Relaxed structures: NiAu2CuSn2

A uniaxial stress strained NiAu2CuSn2 along [001]. Positive strain is tensile. Indices refer to the conventional cell of the ordered crystal (Immm). On the tetragonal axes of the simpler crystal in which Ni and Cu aren't told apart, [001] is of the type <001>. The atoms and the rest of the lattice relaxed, so that the only stress is the imposed one.

NiAu2CuSn2 (Immm), relaxed in HSE06 (our DFT code):
{"group": "Immm", "cell": {"a": 3.887, "b": 4.254, "c": 12.833}, "sites": [["Au", "4i", 0, 0, 0.1368], ["Cu", "2b", 0, 0.5, 0.5], ["Ni", "2d", 0, 0.5, 0], ["Sn", "4i", 0, 0, 0.3514]]}

NiAu2CuSn2 (Immm), relaxed in vdW-DF2 (SIESTA):
{"group": "Immm", "cell": {"a": 4.274, "b": 4.566, "c": 13.086}, "sites": [["Au", "4i", 0, 0, 0.1278], ["Cu", "2b", 0, 0.5, 0.5], ["Ni", "2d", 0, 0.5, 0], ["Sn", "4i", 0, 0, 0.3517]]}

NiAu2CuSn2 (Immm), +0.75% uniaxial strain along [001], relaxed in r2SCAN (our DFT code):
{"group": "Immm", "cell": {"a": 3.936, "b": 4.194, "c": 12.823}, "sites": [["Au", "4i", 0, 0, 0.1356], ["Cu", "2b", 0, 0.5, 0.5], ["Ni", "2d", 0, 0.5, 0], ["Sn", "4i", 0, 0, 0.3516]]}

NiAu2CuSn2 (Immm), +0.75% uniaxial strain along [001], relaxed in PBEsol (our DFT code):
{"group": "Immm", "cell": {"a": 3.91, "b": 4.152, "c": 12.795}, "sites": [["Au", "4i", 0, 0, 0.1347], ["Cu", "2b", 0, 0.5, 0.5], ["Ni", "2d", 0, 0.5, 0], ["Sn", "4i", 0, 0, 0.3501]]}

NiAu2CuSn2 (Immm), +0.75% uniaxial strain along [001], relaxed in HSE06 (our DFT code):
{"group": "Immm", "cell": {"a": 3.869, "b": 4.248, "c": 12.93}, "sites": [["Au", "4i", 0, 0, 0.137], ["Cu", "2b", 0, 0.5, 0.5], ["Ni", "2d", 0, 0.5, 0], ["Sn", "4i", 0, 0, 0.3509]]}

NiAu2CuSn2 (Immm), +0.75% uniaxial strain along [001], relaxed in vdW-DF2 (SIESTA):
{"group": "Immm", "cell": {"a": 4.249, "b": 4.563, "c": 13.167}, "sites": [["Au", "4i", 0, 0, 0.1283], ["Cu", "2b", 0, 0.5, 0.5], ["Ni", "2d", 0, 0.5, 0], ["Sn", "4i", 0, 0, 0.3514]]}

NiAu2CuSn2 (Immm), +1.5% uniaxial strain along [001], relaxed in r2SCAN (our DFT code):
{"group": "Immm", "cell": {"a": 3.922, "b": 4.184, "c": 12.918}, "sites": [["Au", "4i", 0, 0, 0.1357], ["Cu", "2b", 0, 0.5, 0.5], ["Ni", "2d", 0, 0.5, 0], ["Sn", "4i", 0, 0, 0.3511]]}

NiAu2CuSn2 (Immm), +1.5% uniaxial strain along [001], relaxed in PBEsol (our DFT code):
{"group": "Immm", "cell": {"a": 3.899, "b": 4.141, "c": 12.89}, "sites": [["Au", "4i", 0, 0, 0.1348], ["Cu", "2b", 0, 0.5, 0.5], ["Ni", "2d", 0, 0.5, 0], ["Sn", "4i", 0, 0, 0.3495]]}

NiAu2CuSn2 (Immm), +1.5% uniaxial strain along [001], relaxed in HSE06 (our DFT code):
{"group": "Immm", "cell": {"a": 3.853, "b": 4.242, "c": 13.026}, "sites": [["Au", "4i", 0, 0, 0.1372], ["Cu", "2b", 0, 0.5, 0.5], ["Ni", "2d", 0, 0.5, 0], ["Sn", "4i", 0, 0, 0.3504]]}

NiAu2CuSn2 (Immm), +1.5% uniaxial strain along [001], relaxed in vdW-DF2 (SIESTA):
{"group": "Immm", "cell": {"a": 4.205, "b": 4.567, "c": 13.265}, "sites": [["Au", "4i", 0, 0, 0.1289], ["Cu", "2b", 0, 0.5, 0.5], ["Ni", "2d", 0, 0.5, 0], ["Sn", "4i", 0, 0, 0.3509]]}

NiAu2CuSn2 (Immm), +2.25% uniaxial strain along [001], relaxed in r2SCAN (our DFT code):
{"group": "Immm", "cell": {"a": 3.911, "b": 4.174, "c": 13.014}, "sites": [["Au", "4i", 0, 0, 0.1358], ["Cu", "2b", 0, 0.5, 0.5], ["Ni", "2d", 0, 0.5, 0], ["Sn", "4i", 0, 0, 0.3507]]}

NiAu2CuSn2 (Immm), +2.25% uniaxial strain along [001], relaxed in PBEsol (our DFT code):
{"group": "Immm", "cell": {"a": 3.888, "b": 4.13, "c": 12.985}, "sites": [["Au", "4i", 0, 0, 0.1347], ["Cu", "2b", 0, 0.5, 0.5], ["Ni", "2d", 0, 0.5, 0], ["Sn", "4i", 0, 0, 0.349]]}

NiAu2CuSn2 (Immm), +2.25% uniaxial strain along [001], relaxed in HSE06 (our DFT code):
{"group": "Immm", "cell": {"a": 3.835, "b": 4.239, "c": 13.122}, "sites": [["Au", "4i", 0, 0, 0.1373], ["Cu", "2b", 0, 0.5, 0.5], ["Ni", "2d", 0, 0.5, 0], ["Sn", "4i", 0, 0, 0.35]]}

NiAu2CuSn2 (Immm), +2.25% uniaxial strain along [001], relaxed in vdW-DF2 (SIESTA):
{"group": "Immm", "cell": {"a": 4.173, "b": 4.566, "c": 13.363}, "sites": [["Au", "4i", 0, 0, 0.1294], ["Cu", "2b", 0, 0.5, 0.5], ["Ni", "2d", 0, 0.5, 0], ["Sn", "4i", 0, 0, 0.3505]]}

NiAu2CuSn2 (Immm), +2.25% uniaxial strain along [001], other dimensions held, relaxed in r2SCAN (our DFT code):
{"group": "Immm", "cell": {"a": 3.952, "b": 4.202, "c": 13.014}, "sites": [["Au", "4i", 0, 0, 0.1352], ["Cu", "2b", 0, 0.5, 0.5], ["Ni", "2d", 0, 0.5, 0], ["Sn", "4i", 0, 0, 0.3512]]}

NiAu2CuSn2 (Immm), +2.25% uniaxial strain along [001], other dimensions held, relaxed in PBEsol (our DFT code):
{"group": "Immm", "cell": {"a": 3.925, "b": 4.162, "c": 12.985}, "sites": [["Au", "4i", 0, 0, 0.1341], ["Cu", "2b", 0, 0.5, 0.5], ["Ni", "2d", 0, 0.5, 0], ["Sn", "4i", 0, 0, 0.3494]]}

NiAu2CuSn2 (Immm), +2.25% uniaxial strain along [001], other dimensions held, relaxed in HSE06 (our DFT code):
{"group": "Immm", "cell": {"a": 3.886, "b": 4.254, "c": 13.122}, "sites": [["Au", "4i", 0, 0, 0.1367], ["Cu", "2b", 0, 0.5, 0.5], ["Ni", "2d", 0, 0.5, 0], ["Sn", "4i", 0, 0, 0.3504]]}

NiAu2CuSn2 (Immm), +2.25% uniaxial strain along [001], other dimensions held, relaxed in vdW-DF2 (SIESTA):
{"group": "Immm", "cell": {"a": 4.279, "b": 4.57, "c": 13.363}, "sites": [["Au", "4i", 0, 0, 0.127], ["Cu", "2b", 0, 0.5, 0.5], ["Ni", "2d", 0, 0.5, 0], ["Sn", "4i", 0, 0, 0.351]]}
